Computed properties of SbAsTe3 (P21/m)

This crystal was derived from BiAsTe3 (P21/m) by replacing Bi by Sb.

VASP relaxed the cell in r2SCAN, with PBE PAW potentials (As, Sb, Te), a 450 eV cutoff, Gaussian smearing of 0.02 eV. That geometry also served for the hybrid HSE06 (PySCF). A copy was also relaxed with PBEsol (VASP).

Computing times, on virtual CPUs of a shared Intel Xeon server
Method | k-points | One run
r2SCAN (VASP) | 4×6×3 | not given
r2SCAN (GPAW) | 4×6×3 | 8.1 min on 6 CPUs
PBEsol (VASP) | 4×6×3 | not given
GLLB-SC (GPAW) | 4×6×3 | 3.6 min on 2 CPUs
SCAN+rVV10 (VASP) | 4×6×3 | not given
HSE06 (PySCF) | 2×4×1 | not given
HSE12 (VASP) | 2×4×1 | not given
One run is the wall time to compute the 10-atom cell from scratch, at fixed geometry with those k-points, plus any analysis of its bands, orbitals and charges, which differs between methods.

The HSE06 k-mesh misses a band edge, which was reached by a step of 0.09 eV along the r2SCAN bands. Spin-orbit coupling is left out of the properties listed below, though the crystal holds Sb and Te.

The crystal is monoclinic (P21/m). Its primitive cell in extended XYZ format, in Å:
10
Lattice="7.2189 0 0.0436 0 4.1534 0 -2.096 0 10.937" pbc="T T T"
As 0.913 3.115 5.429
As 4.21 1.038 5.551
Te 3.167 3.115 3.871
Te 1.955 1.038 7.11
Te 5.35 3.115 0.292
Te -0.227 1.038 10.688
Te 5.518 3.115 7.267
Te -0.395 1.038 3.714
Sb 0.683 3.115 1.602
Sb 4.44 1.038 9.379

Sb has 6 Te at 2.89 to 3.36 Å.

Method | Band gap (eV) | Formation energy (eV/atom) | Volume per atom (Å³) | Harmonic-mean hole mass (m_e)
r2SCAN | 0.35 | −0.024 | 32.83 | 0.50
HSE06 | 0.57 | n/a | n/a | n/a
PBEsol | 0.18 | −0.026 | 30.81 | n/a

In r2SCAN the gap is indirect; the valence edge is mainly Te p; the conduction edge is mainly Sb p and As p.

At 0 K, the machine-learned potential PET-OMat-S finds no imaginary vibration in a supercell of 80 atoms.